Relaxed structures: KBaP

In KBaP, every K atom was replaced by Na, Rb or Cs. Each began in the structure of KBaP, and the atoms and the lattice relaxed within its symmetry.

KBaP (F-43m), relaxed in LDA (Quantum ESPRESSO):
{"group": "F-43m", "cell": {"a": 7.432}, "sites": [["Ba", "4b", 0, 0, 0.5], ["K", "4a", 0, 0, 0], ["P", "4d", 0.25, 0.25, 0.75]]}

KBaP (F-43m), relaxed in SCAN (GPAW):
{"group": "F-43m", "cell": {"a": 7.633}, "sites": [["Ba", "4b", 0, 0, 0.5], ["K", "4a", 0, 0, 0], ["P", "4c", 0.25, 0.25, 0.25]]}

KBaP (F-43m), relaxed in SCAN+rVV10 (VASP):
{"group": "F-43m", "cell": {"a": 7.593}, "sites": [["Ba", "4b", 0, 0, 0.5], ["K", "4a", 0, 0, 0], ["P", "4d", 0.25, 0.25, 0.75]]}

KBaP (F-43m), relaxed in BLYP (SIESTA):
{"group": "F-43m", "cell": {"a": 7.804}, "sites": [["Ba", "4b", 0, 0, 0.5], ["K", "4a", 0, 0, 0], ["P", "4d", 0.25, 0.25, 0.75]]}

NaBaP (F-43m), relaxed in PBEsol (GPAW):
{"group": "F-43m", "cell": {"a": 7.26}, "sites": [["Ba", "4b", 0, 0, 0.5], ["Na", "4a", 0, 0, 0], ["P", "4d", 0.25, 0.25, 0.75]]}

NaBaP (F-43m), relaxed in r2SCAN (VASP):
{"group": "F-43m", "cell": {"a": 7.326}, "sites": [["Ba", "4b", 0, 0, 0.5], ["Na", "4a", 0, 0, 0], ["P", "4d", 0.25, 0.25, 0.75]]}

NaBaP (F-43m), relaxed in LDA (Quantum ESPRESSO):
{"group": "F-43m", "cell": {"a": 7.164}, "sites": [["Ba", "4b", 0, 0, 0.5], ["Na", "4a", 0, 0, 0], ["P", "4d", 0.25, 0.25, 0.75]]}

NaBaP (F-43m), relaxed in SCAN (GPAW):
{"group": "F-43m", "cell": {"a": 7.336}, "sites": [["Ba", "4b", 0, 0, 0.5], ["Na", "4a", 0, 0, 0], ["P", "4d", 0.25, 0.25, 0.75]]}

NaBaP (F-43m), relaxed in BLYP (SIESTA):
{"group": "F-43m", "cell": {"a": 7.47}, "sites": [["Ba", "4b", 0, 0, 0.5], ["Na", "4a", 0, 0, 0], ["P", "4d", 0.25, 0.25, 0.75]]}

RbBaP (F-43m), relaxed in PBEsol (GPAW):
{"group": "F-43m", "cell": {"a": 7.69}, "sites": [["Ba", "4b", 0, 0, 0.5], ["P", "4c", 0.25, 0.25, 0.25], ["Rb", "4a", 0, 0, 0]]}

RbBaP (F-43m), relaxed in LDA (Quantum ESPRESSO):
{"group": "F-43m", "cell": {"a": 7.57}, "sites": [["Ba", "4b", 0, 0, 0.5], ["P", "4c", 0.25, 0.25, 0.25], ["Rb", "4a", 0, 0, 0]]}

RbBaP (F-43m), relaxed in SCAN (GPAW):
{"group": "F-43m", "cell": {"a": 7.788}, "sites": [["Ba", "4b", 0, 0, 0.5], ["P", "4c", 0.25, 0.25, 0.25], ["Rb", "4a", 0, 0, 0]]}

RbBaP (F-43m), relaxed in BLYP (SIESTA):
{"group": "F-43m", "cell": {"a": 7.973}, "sites": [["Ba", "4b", 0, 0, 0.5], ["P", "4c", 0.25, 0.25, 0.25], ["Rb", "4a", 0, 0, 0]]}

CsBaP (F-43m), relaxed in PBEsol (GPAW):
{"group": "F-43m", "cell": {"a": 7.826}, "sites": [["Ba", "4b", 0, 0, 0.5], ["Cs", "4a", 0, 0, 0], ["P", "4c", 0.25, 0.25, 0.25]]}

CsBaP (F-43m), relaxed in r2SCAN (VASP):
{"group": "F-43m", "cell": {"a": 7.955}, "sites": [["Ba", "4b", 0, 0, 0.5], ["Cs", "4a", 0, 0, 0], ["P", "4c", 0.25, 0.25, 0.25]]}

CsBaP (F-43m), relaxed in LDA (Quantum ESPRESSO):
{"group": "F-43m", "cell": {"a": 7.691}, "sites": [["Ba", "4b", 0, 0, 0.5], ["Cs", "4a", 0, 0, 0], ["P", "4c", 0.25, 0.25, 0.25]]}

CsBaP (F-43m), relaxed in SCAN (GPAW):
{"group": "F-43m", "cell": {"a": 7.957}, "sites": [["Ba", "4b", 0, 0, 0.5], ["Cs", "4a", 0, 0, 0], ["P", "4d", 0.25, 0.25, 0.75]]}

CsBaP (F-43m), relaxed in SCAN+rVV10 (VASP):
{"group": "F-43m", "cell": {"a": 7.903}, "sites": [["Ba", "4b", 0, 0, 0.5], ["Cs", "4a", 0, 0, 0], ["P", "4c", 0.25, 0.25, 0.25]]}

CsBaP (F-43m), relaxed in BLYP (SIESTA):
{"group": "F-43m", "cell": {"a": 8.164}, "sites": [["Ba", "4b", 0, 0, 0.5], ["Cs", "4a", 0, 0, 0], ["P", "4d", 0.25, 0.25, 0.75]]}

RbBaP (F-43m), held on the lattice of KBaP, relaxed in HSE06 (VASP):
{"group": "F-43m", "cell": {"a": 7.63}, "sites": [["Ba", "4b", 0, 0, 0.5], ["P", "4c", 0.25, 0.25, 0.25], ["Rb", "4a", 0, 0, 0]]}

RbBaP (F-43m), held on the lattice of KBaP, relaxed in PBEsol (GPAW):
{"group": "F-43m", "cell": {"a": 7.547}, "sites": [["Ba", "4b", 0, 0, 0.5], ["P", "4c", 0.25, 0.25, 0.25], ["Rb", "4a", 0, 0, 0]]}

RbBaP (F-43m), held on the lattice of KBaP, relaxed in r2SCAN (VASP):
{"group": "F-43m", "cell": {"a": 7.636}, "sites": [["Ba", "4b", 0, 0, 0.5], ["P", "4d", 0.25, 0.25, 0.75], ["Rb", "4a", 0, 0, 0]]}

RbBaP (F-43m), held on the lattice of KBaP, relaxed in LDA (Quantum ESPRESSO):
{"group": "F-43m", "cell": {"a": 7.431}, "sites": [["Ba", "4b", 0, 0, 0.5], ["P", "4c", 0.25, 0.25, 0.25], ["Rb", "4a", 0, 0, 0]]}

RbBaP (F-43m), held on the lattice of KBaP, relaxed in SCAN (GPAW):
{"group": "F-43m", "cell": {"a": 7.633}, "sites": [["Ba", "4b", 0, 0, 0.5], ["P", "4c", 0.25, 0.25, 0.25], ["Rb", "4a", 0, 0, 0]]}

RbBaP (F-43m), held on the lattice of KBaP, relaxed in BLYP (SIESTA):
{"group": "F-43m", "cell": {"a": 7.804}, "sites": [["Ba", "4b", 0, 0, 0.5], ["P", "4d", 0.25, 0.25, 0.75], ["Rb", "4a", 0, 0, 0]]}
